Relaxed structures: In6Te2Se3S

In In6Te2Se3S, every In atom was replaced by Al or Ga. Each began in the structure of In6Te2Se3S, and the atoms and the lattice relaxed within its symmetry.

In6Te2Se3S (Cm), relaxed in PBE+D3(BJ) (VASP):
{"group": "Cm", "cell": {"a": 20.532, "b": 4.104, "c": 9.869, "beta": 116.19}, "sites": [["In", "2a", 0.0034, 0, 0.9989], ["In", "2a", 0.0783, 0, 0.8214], ["In", "2a", 0.166, 0.5, 0.322], ["In", "2a", 0.2385, 0.5, 0.1387], ["In", "2a", 0.3292, 0, 0.6565], ["In", "2a", 0.4115, 0, 0.4954], ["S", "2a", 0.216, 0, 0.9645], ["Se", "2a", 0.057, 0.5, 0.6332], ["Se", "2a", 0.0788, 0, 0.2997], ["Se", "2a", 0.2398, 0.5, 0.6216], ["Te", "2a", 0.393, 0.5, 0.2841], ["Te", "2a", 0.404, 0, 0.9756]]}

Al6Te2Se3S (Cm), relaxed in PBE+D3(BJ) (VASP):
{"group": "Cm", "cell": {"a": 19.74, "b": 3.816, "c": 9.596, "beta": 119.03}, "sites": [["Al", "2a", 0.0887, 0.5, 0.4973], ["Al", "2a", 0.1682, 0.5, 0.3532], ["Al", "2a", 0.2665, 0, 0.859], ["Al", "2a", 0.3332, 0, 0.6866], ["Al", "2a", 0.4229, 0.5, 0.1675], ["Al", "2a", 0.4938, 0.5, 0.0039], ["S", "2a", 0.2888, 0.5, 0.022], ["Se", "2a", 0.2551, 0, 0.3954], ["Se", "2a", 0.4171, 0.5, 0.7114], ["Se", "2a", 0.4455, 0, 0.3486], ["Te", "2a", 0.093, 0.5, 0.0379], ["Te", "2a", 0.1118, 0, 0.7058]]}

Ga6Te2Se3S (Cm), relaxed in PBE+D3(BJ) (VASP):
{"group": "Cm", "cell": {"a": 19.438, "b": 3.852, "c": 9.394, "beta": 117.15}, "sites": [["Ga", "2a", 0.0905, 0.5, 0.4982], ["Ga", "2a", 0.1671, 0.5, 0.3531], ["Ga", "2a", 0.2655, 0, 0.8553], ["Ga", "2a", 0.3315, 0, 0.6865], ["Ga", "2a", 0.4246, 0.5, 0.1675], ["Ga", "2a", 0.494, 0.5, 0.0064], ["S", "2a", 0.289, 0.5, 0.0247], ["Se", "2a", 0.2553, 0, 0.392], ["Se", "2a", 0.417, 0.5, 0.7105], ["Se", "2a", 0.4464, 0, 0.352], ["Te", "2a", 0.0926, 0.5, 0.0362], ["Te", "2a", 0.1112, 0, 0.7062]]}
